Relaxed structures: HfZrS4

Shear strain was applied to HfZrS4 between [010] and [100]. The strain is the decrease of the right angle between them, in hundredths of a radian. Indices refer to the conventional cell of the ordered crystal (P2/m). On the hexagonal axes of the simpler crystal in which Zr and Hf aren't told apart, [010] is of the type <11-20> and [100] is of the type <0001>. Only the atoms relaxed in the strained cells.

HfZrS4 (P2/m), +2.25% shear strain between [010] and [100], relaxed in PBE+D3(BJ) (VASP):
{"group": "P-1", "cell": {"a": 3.618, "b": 5.736, "c": 6.262, "alpha": 89.97, "beta": 90.0, "gamma": 88.71}, "sites": [["Hf", "1f", 0.5, 0, 0.5], ["S", "2i", 0.0085, 0.7465, 0.6641], ["S", "2i", 0.4914, 0.2547, 0.8307], ["Zr", "1a", 0, 0, 0]]}

HfZrS4 (P2/m), +4.5% shear strain between [010] and [100], relaxed in PBE+D3(BJ) (VASP):
{"group": "P-1", "cell": {"a": 3.618, "b": 5.737, "c": 6.262, "alpha": 89.97, "beta": 90.0, "gamma": 87.42}, "sites": [["Hf", "1f", 0.5, 0, 0.5], ["S", "2i", 0.0172, 0.7465, 0.664], ["S", "2i", 0.4827, 0.2547, 0.8308], ["Zr", "1a", 0, 0, 0]]}

HfZrS4 (P2/m), +6.75% shear strain between [010] and [100], relaxed in PBE+D3(BJ) (VASP):
{"group": "P-1", "cell": {"a": 3.62, "b": 5.738, "c": 6.262, "alpha": 89.97, "beta": 90.0, "gamma": 86.13}, "sites": [["Hf", "1f", 0.5, 0, 0.5], ["S", "2i", 0.0258, 0.7465, 0.6639], ["S", "2i", 0.4741, 0.2546, 0.8309], ["Zr", "1a", 0, 0, 0]]}
